Relaxed structures: FeCo5Ga6

Films of FeCo5Ga6 with (001) faces were cut to different thicknesses. Each has the bulk's composition, and bare surfaces. Indices refer to the conventional cell of the ordered crystal (Immm). On the cubic axes of the simpler crystal in which Fe and Co aren't told apart, (001) is of the type {110}. The in-plane lattice was held at the bulk's, and all atoms relaxed.

FeCo5Ga6 (Immm), relaxed in PBEsol:
{"group": "Immm", "cell": {"a": 4.013, "b": 5.688, "c": 12.039}, "sites": [["Co", "2d", 0, 0.5, 0], ["Co", "4i", 0, 0, 0.3329], ["Co", "4j", 0, 0.5, 0.3314], ["Fe", "2a", 0, 0, 0], ["Ga", "4h", 0, 0.2514, 0.5], ["Ga", "8l", 0, 0.2492, 0.166]]}

The (001) surface of FeCo5Ga6 (Immm), 6.0 Å film, spin-polarized, relaxed in r2SCAN:
12
Lattice="5.6962 0.0015 0 -0.001 4.0206 0 0 0 17.0614" pbc="T T F"
Ga 1.398 2.011 6.28
Ga 4.297 2.011 6.28
Co 0 0 6.472
Co 2.848 0.001 6.683
Ga 1.313 0 8.531
Ga 4.383 0.001 8.531
Co -0.001 2.01 8.531
Fe 2.848 2.011 8.531
Co 2.848 0.001 10.378
Co 0 0 10.59
Ga 1.398 2.011 10.781
Ga 4.297 2.011 10.781

The (001) surface of FeCo5Ga6 (Immm), 6.0 Å film, spin-polarized, relaxed in PBEsol:
12
Lattice="5.6874 0.0015 0 -0.001 4.0133 0 0 0 17.0614" pbc="T T F"
Ga 1.396 2.007 6.309
Ga 4.291 2.008 6.309
Co 0 0 6.596
Co 2.844 0.001 6.663
Ga 1.369 0 8.531
Ga 4.319 0.001 8.531
Co -0.001 2.007 8.531
Fe 2.843 2.007 8.531
Co 2.844 0.001 10.398
Co 0 0 10.465
Ga 1.396 2.007 10.753
Ga 4.291 2.008 10.753

The (001) surface of FeCo5Ga6 (Immm), 12.0 Å film, relaxed in r2SCAN:
24
Lattice="5.6962 0.0015 0 -0.001 4.0206 0 0 0 23.0826" pbc="T T F"
Ga 1.419 2.011 6.371
Ga 4.276 2.011 6.371
Co 0 0 6.624
Co 2.848 0.001 6.6
Ga 1.432 0 8.529
Ga 4.265 0.001 8.529
Fe 2.848 2.011 8.54
Co -0.001 2.01 8.55
Co 0 0 10.548
Ga 1.431 2.011 10.518
Ga 4.264 2.011 10.518
Co 2.848 0.001 10.569
Co -0.001 2.01 12.513
Co 2.848 2.011 12.535
Ga 1.417 0 12.565
Ga 4.28 0.001 12.565
Fe 0 0 14.543
Co 2.848 0.001 14.532
Ga 1.416 2.011 14.554
Ga 4.279 2.011 14.554
Co -0.001 2.01 16.483
Co 2.848 2.011 16.459
Ga 1.428 0 16.712
Ga 4.268 0.001 16.712

The (001) surface of FeCo5Ga6 (Immm), 12.0 Å film, relaxed in PBEsol:
24
Lattice="5.6874 0.0015 0 -0.001 4.0133 0 0 0 23.0826" pbc="T T F"
Ga 1.415 2.007 6.363
Ga 4.271 2.008 6.363
Co 0 0 6.64
Co 2.844 0.001 6.627
Ga 1.425 0 8.545
Ga 4.263 0.001 8.545
Co -0.001 2.007 8.549
Fe 2.843 2.007 8.531
Ga 1.428 2.007 10.515
Ga 4.258 2.008 10.515
Co 0 0 10.557
Co 2.844 0.001 10.572
Co -0.001 2.007 12.511
Co 2.843 2.007 12.525
Ga 1.415 0 12.568
Ga 4.272 0.001 12.568
Co 2.844 0.001 14.534
Ga 1.418 2.007 14.537
Ga 4.268 2.008 14.537
Fe 0 0 14.552
Co 2.843 2.007 16.442
Co -0.001 2.007 16.456
Ga 1.428 0 16.719
Ga 4.259 0.001 16.719

The (001) surface of FeCo5Ga6 (Immm), 18.1 Å film, relaxed in r2SCAN:
36
Lattice="5.6962 0.0015 0 -0.001 4.0206 0 0 0 29.1039" pbc="T T F"
Ga 1.419 2.011 6.361
Ga 4.276 2.011 6.361
Co 0 0 6.622
Co 2.848 0.001 6.595
Ga 1.432 0 8.523
Ga 4.264 0.001 8.523
Co -0.001 2.01 8.545
Fe 2.848 2.011 8.536
Co 0 0 10.547
Ga 1.431 2.011 10.51
Ga 4.265 2.011 10.51
Co 2.848 0.001 10.569
Co -0.001 2.01 12.517
Co 2.848 2.011 12.541
Ga 1.418 0 12.551
Ga 4.278 0.001 12.551
Fe 0 0 14.552
Co 2.848 0.001 14.552
Ga 1.413 2.011 14.552
Ga 4.283 2.011 14.552
Ga 1.418 0 16.553
Ga 4.278 0.001 16.553
Co -0.001 2.01 16.587
Co 2.848 2.011 16.563
Co 2.848 0.001 18.535
Co 0 0 18.557
Ga 1.431 2.011 18.594
Ga 4.265 2.011 18.594
Ga 1.432 0 20.581
Ga 4.264 0.001 20.581
Co -0.001 2.01 20.559
Fe 2.848 2.011 20.568
Co 0 0 22.482
Co 2.848 0.001 22.509
Ga 1.419 2.011 22.743
Ga 4.276 2.011 22.743

The (001) surface of FeCo5Ga6 (Immm), 18.1 Å film, relaxed in PBEsol:
36
Lattice="5.6874 0.0015 0 -0.001 4.0133 0 0 0 29.1039" pbc="T T F"
Ga 1.416 2.007 6.364
Ga 4.271 2.008 6.364
Co 0 0 6.641
Co 2.844 0.001 6.629
Ga 1.424 0 8.544
Ga 4.263 0.001 8.544
Fe 2.843 2.007 8.537
Co -0.001 2.007 8.551
Ga 1.428 2.007 10.516
Ga 4.258 2.008 10.516
Co 0 0 10.56
Co 2.844 0.001 10.575
Co -0.001 2.007 12.523
Co 2.843 2.007 12.544
Ga 1.417 0 12.554
Ga 4.27 0.001 12.554
Fe 0 0 14.552
Co 2.844 0.001 14.552
Ga 1.412 2.007 14.552
Ga 4.275 2.008 14.552
Ga 1.417 0 16.55
Ga 4.27 0.001 16.55
Co -0.001 2.007 16.581
Co 2.843 2.007 16.559
Co 0 0 18.543
Co 2.844 0.001 18.529
Ga 1.428 2.007 18.588
Ga 4.258 2.008 18.588
Ga 1.424 0 20.56
Ga 4.263 0.001 20.56
Co -0.001 2.007 20.553
Fe 2.843 2.007 20.567
Co 0 0 22.463
Co 2.844 0.001 22.475
Ga 1.416 2.007 22.74
Ga 4.271 2.008 22.74
